Relaxed structures: BaTi2As2O

In BaTi2As2O, one Ti atom in 8 was replaced by Mn or Hf. All runs used one cell of 24 atoms, in which the atoms and the lattice relaxed.

BaTi2As2O (P4/mmm), relaxed in PBEsol (VASP):
{"group": "P4/mmm", "cell": {"a": 4.013, "c": 7.241}, "sites": [["As", "2h", 0.5, 0.5, 0.2562], ["Ba", "1a", 0, 0, 0], ["O", "1b", 0, 0, 0.5], ["Ti", "2e", 0, 0.5, 0.5]]}

Mn substituting for Ti in BaTi2As2O (P4/mmm), 1 in 8, spin-polarized, relaxed in PBEsol (VASP):
{"group": "Immm", "cell": {"a": 7.997, "b": 8.005, "c": 14.43}, "sites": [["As", "8m", 0.2486, 0.5, 0.3778], ["As", "8m", 0.2494, 0, 0.3786], ["Ba", "8l", 0, 0.2512, 0.2507], ["Mn", "2b", 0, 0.5, 0.5], ["O", "4g", 0, 0.2501, 0], ["O", "4h", 0, 0.2541, 0.5], ["Ti", "2a", 0, 0, 0], ["Ti", "2c", 0, 0, 0.5], ["Ti", "2d", 0, 0.5, 0], ["Ti", "8n", 0.2468, 0.2562, 0.5]]}

Hf substituting for Ti in BaTi2As2O (P4/mmm), 1 in 8, relaxed in PBEsol (VASP):
{"group": "Immm", "cell": {"a": 8.07, "b": 8.098, "c": 14.529}, "sites": [["As", "8m", 0.2448, 0, 0.1224], ["As", "8m", 0.249, 0.5, 0.1225], ["Ba", "8l", 0, 0.25, 0.2496], ["Hf", "2b", 0, 0.5, 0.5], ["O", "4g", 0, 0.2506, 0], ["O", "4h", 0, 0.2442, 0.5], ["Ti", "2a", 0, 0, 0], ["Ti", "2c", 0, 0, 0.5], ["Ti", "2d", 0, 0.5, 0], ["Ti", "8n", 0.2457, 0.2585, 0]]}
